La6Bi3PTe2 (C2/m)

This crystal was derived from La6As3PSe2 (C2/m) by replacing As by Bi, then replacing Se by Te.

The geometry is from r2SCAN (our DFT code, 500 eV cutoff) under symmetry constraints. Values from the hybrid HSE06 (our DFT code), PBEsol (our DFT code) and the machine-learned potential PET-MAD-S 1.6 follow a separate relaxation.

Computing times, on virtual CPUs of a shared AMD EPYC server
Method | k-points | One run
r2SCAN (our DFT code) | 7×4×7 | 1.9 min on 2 CPUs
r2SCAN (VASP) | 7×4×7 | not given
PBEsol (our DFT code) | 7×4×7 | 2.6 min on 1 CPU
r2SCAN+SOC (our DFT code) | 7×4×7 | 3.3 min on 8 CPUs
MS-PBEl (VASP) | 7×4×7 | not given
HSE06 (our DFT code) | 7×4×7 | 68 s on 16 CPUs
HSE12 (our DFT code) | 7×4×7 | 95 s on 16 CPUs
PET-MAD-S 1.6 | n/a | under 1 s on 1 CPU
One run is the wall time to compute the 12-atom cell from scratch, at fixed geometry with those k-points, plus any analysis of its bands, orbitals and charges, which differs between methods.

The formation energy's elemental references include orthorhombic P. HSE06 tends to make a metal's bands too wide and its moments too large, so a GGA is often nearer to measurement. The density of states is a broadened average over interpolated bands, and can be 20% or more from the value at the Fermi level itself.

data_La6Bi3PTe2
_symmetry_space_group_name_H-M 'C2/m'
_symmetry_Int_Tables_number 12
_cell_length_a 20.023
_cell_length_b 4.593
_cell_length_c 9.223
_cell_angle_alpha 90
_cell_angle_beta 102.92
_cell_angle_gamma 90
loop_
_atom_site_label
_atom_site_fract_x
_atom_site_fract_y
_atom_site_fract_z
P1 0 0 0.5
Bi1 0 0 0
Bi2 0.3291 0 0.6639
Te1 0.334 0 0.1657
La1 0.1645 0 0.0866
La2 0.156 0 0.5763
La3 0.5022 0 0.2726

Formation energy (eV/atom): r2SCAN gives −1.582, HSE06 gives −1.572, PBEsol gives −1.333, PET-MAD-S 1.6 gives −1.593
Volume per atom (Å³): r2SCAN gives 34.44, HSE06 gives 33.96, PBEsol gives 32.87, PET-MAD-S 1.6 gives 34.44
Bulk modulus (GPa): PET-MAD-S 1.6 gives 47
Density of states within 0.4 eV of E_F (states/eV per atom): r2SCAN gives 0.37, HSE06 gives 0.30, PBEsol gives 0.39

It has no band gap in r2SCAN, and the states at the Fermi level are mainly La d. It has none in HSE06 or HSE12 either.

At 0 K, PET-MAD-S 1.6 finds no imaginary vibration in a supercell of 24 atoms.